Relaxed structures: FeCo4Ge

Films of FeCo4Ge were cut with (100) or (110) faces. Each has the bulk's composition, and bare surfaces. Indices refer to the conventional cell of the ordered crystal (C2/m). The in-plane lattice was held at the bulk's, and all atoms relaxed.

The (100) surface of FeCo4Ge (C2/m), 14.9 Å film, spin-polarized, relaxed in PBEsol:
24
Lattice="3.4733 0 0 0 5.0338 0 0 0 26.7426" pbc="T T F"
Co 0 0.068 6.646
Co 0 2.663 6.669
Ge 1.737 1.368 7.704
Fe 1.737 3.892 7.696
Co 0 0.095 9.022
Co 0 2.657 9.064
Co 1.737 1.395 10.243
Co 1.737 3.874 10.228
Ge 0 0.136 11.522
Fe 0 2.649 11.518
Co 1.737 3.9 12.725
Co 1.737 1.421 12.78
Co 0 0.168 14.018
Co 0 2.647 13.963
Fe 1.737 1.419 15.224
Ge 1.737 3.932 15.221
Co 0 0.194 16.515
Co 0 2.674 16.5
Co 1.737 1.411 17.679
Co 1.737 3.974 17.72
Fe 0 0.176 19.046
Ge 0 2.701 19.039
Co 1.737 1.406 20.074
Co 1.737 4 20.096

The (110) surface of FeCo4Ge (C2/m), 12.6 Å film, spin-polarized, relaxed in PBEsol:
24
Lattice="5.0338 0.0009 0 -1.1992 4.1132 0 0 0 24.5603" pbc="T T F"
Co -0.002 3.67 6.668
Co 2.575 3.733 6.667
Ge 2.49 1.483 7.39
Fe -0.022 1.464 7.532
Co 1.261 3.3 8.637
Co 3.814 3.347 8.659
Co 1.218 1.044 9.637
Co 3.751 1.093 9.611
Fe 0.002 2.936 10.738
Ge 2.513 2.925 10.739
Co -0.014 0.721 11.714
Co 2.463 0.669 11.753
Co 1.214 2.5 12.847
Co 3.771 2.552 12.808
Fe 1.198 0.285 13.822
Ge 3.721 0.297 13.821
Co 2.484 2.128 14.949
Co -0.018 2.177 14.924
Co 1.221 3.988 15.902
Co 3.774 4.035 15.923
Fe 1.222 1.757 17.028
Ge 3.745 1.738 17.171
Co 2.46 3.602 17.893
Co 0.004 3.664 17.893
